Trigonal AcScO3 from first principles

The starting structure is a calculated one from the Open Quantum Materials Database.

HSE06: hybrid DFT (our DFT code), gave the structure
r2SCAN: meta-GGA DFT (our DFT code), relaxed for itself
SevenNet-0+D3(BJ): machine-learned potential, relaxed for itself

Computing times, on virtual CPUs of a shared AMD EPYC server
Method | k-points | One run
HSE06 (our DFT code) | 5×5×5 | 57 s on 4 CPUs
HSE06 (VASP) | 3×3×3 | not given
r2SCAN (our DFT code) | 5×5×5 | 41 s on 1 CPU
r2SCAN+D3(BJ)-ATM (our DFT code) | 5×5×5 | 17 s on 1 CPU
SevenNet-0+D3(BJ) | n/a | under 1 s on 1 CPU
One run is the wall time to compute the 10-atom cell from scratch, at fixed geometry with those k-points, plus any analysis of its bands, orbitals and charges, which differs between methods. Semilocal runs correct the energies, forces and stresses of HSE06 (VASP) for a coarse k-mesh, and a single run's time leaves them out.

Spin-orbit coupling is left out of the properties listed below, though the crystal holds Ac.

The crystal is trigonal, R-3c (No. 167, hexagonal axes), with a = 5.829 Å, c = 14.032 Å. Its sites are O 18e (0, 0.4274, 1/4); Sc 6b (0, 0, 0); Ac 6a (0, 0, 1/4). Ac has 3 O at 2.49 Å; Sc has 6 O at 2.09 Å.

At 0 K, PBEsol in our DFT code finds it unstable, with imaginary vibration at the zone centre (down to 64i cm⁻¹).

Property | Method and value
Band gap (eV) | HSE06 gives 5.77, r2SCAN gives 4.60
Formation energy (eV/atom) | HSE06 gives −3.656, r2SCAN gives −3.823, SevenNet-0+D3(BJ) gives −3.655
Volume per atom (Å³) | HSE06 gives 13.76, r2SCAN gives 13.86, SevenNet-0+D3(BJ) gives 13.50
Harmonic-mean electron mass (m_e) | r2SCAN gives 0.849
Harmonic-mean hole mass (m_e) | r2SCAN gives 0.82
Highest TO phonon at Γ (cm⁻¹) | SevenNet-0+D3(BJ) gives 703

In HSE06 the gap is direct; the valence edge is mainly O p; the conduction edge is mainly Sc d.